Relaxed structures: Al2PSb

Biaxial strain was applied to Al2PSb in the (0001) plane. Positive strain is tensile. Indices refer to the conventional cell of the ordered crystal (R3m). The atoms and the rest of the lattice relaxed, so that the only stress is the imposed one.

Al2PSb (R3m), relaxed in LAK (VASP):
{"group": "R3m", "cell": {"a": 4.151, "c": 20.472}, "sites": [["Al", "3a", 0, 0, 0.5085], ["Al", "3a", 0, 0, 0.9924], ["P", "3a", 0, 0, 0.6251], ["Sb", "3a", 0, 0, 0.124]]}

Al2PSb (R3m), -1.2% biaxial strain in the (0001) plane, relaxed in r2SCAN (VASP):
{"group": "R3m", "cell": {"a": 4.064, "c": 20.395}, "sites": [["Al", "3a", 0, 0, 0.0072], ["Al", "3a", 0, 0, 0.4911], ["P", "3a", 0, 0, 0.3749], ["Sb", "3a", 0, 0, 0.8768]]}

Al2PSb (R3m), -1.2% biaxial strain in the (0001) plane, relaxed in PBEsol (Quantum ESPRESSO):
{"group": "R3m", "cell": {"a": 4.051, "c": 20.336}, "sites": [["Al", "3a", 0, 0, 0.5089], ["Al", "3a", 0, 0, 0.9928], ["P", "3a", 0, 0, 0.6253], ["Sb", "3a", 0, 0, 0.123]]}

Al2PSb (R3m), -1.2% biaxial strain in the (0001) plane, relaxed in LDA (GPAW):
{"group": "R3m", "cell": {"a": 4.021, "c": 20.185}, "sites": [["Al", "3a", 0, 0, 0.007], ["Al", "3a", 0, 0, 0.4913], ["P", "3a", 0, 0, 0.3747], ["Sb", "3a", 0, 0, 0.877]]}

Al2PSb (R3m), -1.2% biaxial strain in the (0001) plane, relaxed in LAK (VASP):
{"group": "R3m", "cell": {"a": 4.101, "c": 20.58}, "sites": [["Al", "3a", 0, 0, 0.0073], ["Al", "3a", 0, 0, 0.491], ["P", "3a", 0, 0, 0.3751], ["Sb", "3a", 0, 0, 0.8766]]}

Al2PSb (R3m), +1.2% biaxial strain in the (0001) plane, relaxed in r2SCAN (VASP):
{"group": "R3m", "cell": {"a": 4.162, "c": 20.159}, "sites": [["Al", "3a", 0, 0, 0.5079], ["Al", "3a", 0, 0, 0.9922], ["P", "3a", 0, 0, 0.6256], ["Sb", "3a", 0, 0, 0.1244]]}

Al2PSb (R3m), +1.2% biaxial strain in the (0001) plane, relaxed in PBEsol (Quantum ESPRESSO):
{"group": "R3m", "cell": {"a": 4.149, "c": 20.077}, "sites": [["Al", "3a", 0, 0, 0.5078], ["Al", "3a", 0, 0, 0.9921], ["P", "3a", 0, 0, 0.6259], ["Sb", "3a", 0, 0, 0.1242]]}

Al2PSb (R3m), +1.2% biaxial strain in the (0001) plane, relaxed in LDA (GPAW):
{"group": "R3m", "cell": {"a": 4.119, "c": 19.925}, "sites": [["Al", "3a", 0, 0, 0.0077], ["Al", "3a", 0, 0, 0.4924], ["P", "3a", 0, 0, 0.3741], ["Sb", "3a", 0, 0, 0.8758]]}

Al2PSb (R3m), +1.2% biaxial strain in the (0001) plane, relaxed in LAK (VASP):
{"group": "R3m", "cell": {"a": 4.2, "c": 20.369}, "sites": [["Al", "3a", 0, 0, 0.0078], ["Al", "3a", 0, 0, 0.492], ["P", "3a", 0, 0, 0.3748], ["Sb", "3a", 0, 0, 0.8755]]}

Al2PSb (R3m), +2.4% biaxial strain in the (0001) plane, relaxed in r2SCAN (VASP):
{"group": "R3m", "cell": {"a": 4.212, "c": 20.047}, "sites": [["Al", "3a", 0, 0, 0.5074], ["Al", "3a", 0, 0, 0.992], ["P", "3a", 0, 0, 0.6258], ["Sb", "3a", 0, 0, 0.1249]]}

Al2PSb (R3m), +2.4% biaxial strain in the (0001) plane, relaxed in PBEsol (Quantum ESPRESSO):
{"group": "R3m", "cell": {"a": 4.198, "c": 19.954}, "sites": [["Al", "3a", 0, 0, 0.5073], ["Al", "3a", 0, 0, 0.9918], ["P", "3a", 0, 0, 0.6261], ["Sb", "3a", 0, 0, 0.1248]]}

Al2PSb (R3m), +2.4% biaxial strain in the (0001) plane, relaxed in LDA (GPAW):
{"group": "R3m", "cell": {"a": 4.168, "c": 19.801}, "sites": [["Al", "3a", 0, 0, 0.507], ["Al", "3a", 0, 0, 0.992], ["P", "3a", 0, 0, 0.6262], ["Sb", "3a", 0, 0, 0.1248]]}

Al2PSb (R3m), +2.4% biaxial strain in the (0001) plane, relaxed in LAK (VASP):
{"group": "R3m", "cell": {"a": 4.25, "c": 20.27}, "sites": [["Al", "3a", 0, 0, 0.008], ["Al", "3a", 0, 0, 0.4924], ["P", "3a", 0, 0, 0.3747], ["Sb", "3a", 0, 0, 0.875]]}

Al2PSb (R3m), +2.4% biaxial strain in the (0001) plane, other dimensions held, relaxed in r2SCAN (VASP):
{"group": "R3m", "cell": {"a": 4.212, "c": 20.275}, "sites": [["Al", "3a", 0, 0, 0.5076], ["Al", "3a", 0, 0, 0.9923], ["P", "3a", 0, 0, 0.6254], ["Sb", "3a", 0, 0, 0.1247]]}

Al2PSb (R3m), +2.4% biaxial strain in the (0001) plane, other dimensions held, relaxed in PBEsol (Quantum ESPRESSO):
{"group": "R3m", "cell": {"a": 4.198, "c": 20.204}, "sites": [["Al", "3a", 0, 0, 0.5075], ["Al", "3a", 0, 0, 0.9922], ["P", "3a", 0, 0, 0.6257], ["Sb", "3a", 0, 0, 0.1246]]}

Al2PSb (R3m), +2.4% biaxial strain in the (0001) plane, other dimensions held, relaxed in LDA (GPAW):
{"group": "R3m", "cell": {"a": 4.168, "c": 20.053}, "sites": [["Al", "3a", 0, 0, 0.5073], ["Al", "3a", 0, 0, 0.9924], ["P", "3a", 0, 0, 0.6257], ["Sb", "3a", 0, 0, 0.1246]]}

Al2PSb (R3m), +2.4% biaxial strain in the (0001) plane, other dimensions held, relaxed in LAK (VASP):
{"group": "R3m", "cell": {"a": 4.25, "c": 20.473}, "sites": [["Al", "3a", 0, 0, 0.0077], ["Al", "3a", 0, 0, 0.4922], ["P", "3a", 0, 0, 0.375], ["Sb", "3a", 0, 0, 0.8751]]}
